Computed properties of ZrMoNi2Ge4 (P4mm)

This crystal was built from ZrTiNi2Ge4 (P4mm) by replacing Ti by Mo.

Method
r2SCAN: meta-GGA DFT (our DFT code), gave the structure
HSE06: hybrid DFT (our DFT code), relaxed for itself
PBEsol: plane-wave DFT (our DFT code), relaxed for itself
PBEsol+SOC: plane-wave DFT (VASP), at the r2SCAN geometry

Computing times, on virtual CPUs of a shared AMD EPYC server
Method | k-points | One run
r2SCAN (our DFT code) | 11×11×5 | 2.8 min on 1 CPU
r2SCAN (GPAW) | 11×11×5 | not given
PBEsol (our DFT code) | 11×11×5 | 1.8 min on 1 CPU
PBEsol+SOC (VASP) | 11×11×5 | not given
r2SCAN+rVV10 (our DFT code) | 11×11×5 | 84 s on 1 CPU
HSE06 (our DFT code) | 9×9×4 | 59 s on 12 CPUs
PBEsol+DMFT (w2dynamics) | 10×10×4 | not given
One run is the wall time to compute the 8-atom cell from scratch, at fixed geometry with those k-points, plus any analysis of its bands, orbitals and charges, which differs between methods. DMFT's k-points and times are for primitive cells, which can have fewer atoms, and one run covers its bands and all the iterations of its loop.

r2SCAN tends to overstate a metal's moments. HSE06 tends to make a metal's bands too wide and its moments too large, so a GGA is often nearer to measurement. The density of states is a broadened average over interpolated bands, and can be 20% or more from the value at the Fermi level itself. The spins were started parallel, and another order may lie lower.

Structure
The crystal is tetragonal (P4mm). Its primitive cell in fractional coordinates:
a, b, c = 3.681, 3.681, 8.925 Å; α, β, γ = 90°, 90°, 90°
Mo 0.5 0.5 0.4732
Ni 0.5 0 0.7326
Ni 0 0.5 0.7326
Ge 0 0 0.5678
Ge 0.5 0.5 0.8984
Ge 0.5 0 0.2525
Ge 0 0.5 0.2525
Zr 0 0 0.008

Properties
Property | Method and value
Formation energy (eV/atom) | r2SCAN gives −0.348, HSE06 gives −0.398, PBEsol gives −0.428
Spin moment per atom (μB) | r2SCAN gives 0.12, HSE06 gives 0.17, PBEsol gives 0.03, PBEsol+SOC gives 0.02
Volume per atom (Å³) | r2SCAN gives 15.11, HSE06 gives 14.99, PBEsol gives 14.82
Density of states at E_F (states/eV per atom) | r2SCAN gives 0.49, HSE06 gives 0.28, PBEsol gives 0.68, PBEsol+SOC gives 0.70

It has no band gap in r2SCAN. It has none in HSE06 either. Dynamical mean-field theory (PBEsol+DMFT in w2dynamics; U = 3.2 eV and J = 0.53 eV on Mo d; U = 8.5 eV and J = 0.93 eV on Ni d) describes the paramagnet at 600 K. Such results depend on U and J. The paramagnet is a Fermi liquid. It has a mass enhancement of 1.3 and no large unscreened d moment.

Stability
At 0 K, the machine-learned potential MACE-MPA-0 finds no imaginary vibration in a supercell of 32 atoms.